MgHf5N6 (C2/m)

The starting structure is a calculated one from the Alexandria database (agm006128385).

We optimised the atoms and lattice with plane-wave r2SCAN in VASP, keeping the symmetry. For comparison we relaxed it with PBEsol (VASP) and the machine-learned potential PET-OMAD-S.

Computing times, on virtual CPUs of a shared Intel Xeon server
Method | k-points | One run
r2SCAN (VASP) | 7×7×6 | 3.5 min on 4 CPUs
PBEsol (VASP) | 7×7×6 | 4.7 min on 1 CPU
PET-OMAD-S | n/a | under 1 s on 1 CPU
One run is the wall time to compute the 12-atom cell from scratch, at fixed geometry with those k-points, plus any analysis of its bands, orbitals and charges, which differs between methods.

The density of states is a broadened average over interpolated bands, and can be 20% or more from the value at the Fermi level itself.

The crystal is monoclinic (C2/m). Its primitive cell in extended XYZ format, in Å:
12
Lattice="2.7455 -4.7596 -0.0011 2.7455 4.7596 -0.0011 -1.8341 0 5.1799" pbc="T T T"
N -0.029 0 3.914
N 3.686 0 1.264
N 0.904 1.573 1.296
N 2.753 -1.573 3.882
N 2.753 1.573 3.882
N 0.904 -1.573 1.296
Mg 0 0 0
Hf 1.828 0 2.589
Hf 2.746 -1.578 -0.001
Hf 2.746 1.578 -0.001
Hf 1.828 -3.209 2.589
Hf 1.828 3.209 2.589

Property | Method and value
Formation energy (eV/atom) | r2SCAN gives −1.935, PBEsol gives −1.887, PET-OMAD-S gives −1.841
Volume per atom (Å³) | r2SCAN gives 11.28, PBEsol gives 11.15, PET-OMAD-S gives 11.22
Bulk modulus (GPa) | PBEsol gives 268, PET-OMAD-S gives 231
Density of states within 0.4 eV of E_F (states/eV per atom) | r2SCAN gives 0.22, PBEsol gives 0.22
Shear modulus (GPa) | PBEsol gives 185, PET-OMAD-S gives 167
Debye temperature from elasticity (K) | PBEsol gives 568, PET-OMAD-S gives 540
Highest phonon at Γ (cm⁻¹) | PBEsol gives 585, PET-OMAD-S gives 570

It has no band gap in r2SCAN, and the states at the Fermi level are mainly Hf d.

At 0 K, PBEsol finds no imaginary vibration at the zone centre.